Relaxed structures: AgSbO2

In AgSbO2, every Sb atom was replaced by P, As or Bi. Each began in the structure of AgSbO2, and the atoms and the lattice relaxed within its symmetry.

AgSbO2 (P4mm), unstable to distortion according to a learned potential, relaxed in PBE+D3(BJ) (VASP):
{"group": "P4mm", "cell": {"a": 3.789, "c": 4.088}, "sites": [["Ag", "1a", 0, 0, 0.32], ["O", "2c", 0, 0.5, 0.9682], ["Sb", "1b", 0.5, 0.5, 0.7436]]}

AgAsO2 (P4mm), held on the lattice of AgSbO2, relaxed in PBE+D3(BJ) (VASP):
{"group": "P4mm", "cell": {"a": 3.789, "c": 4.088}, "sites": [["Ag", "1a", 0, 0, 0.3217], ["As", "1b", 0.5, 0.5, 0.7749], ["O", "2c", 0, 0.5, 0.9517]]}
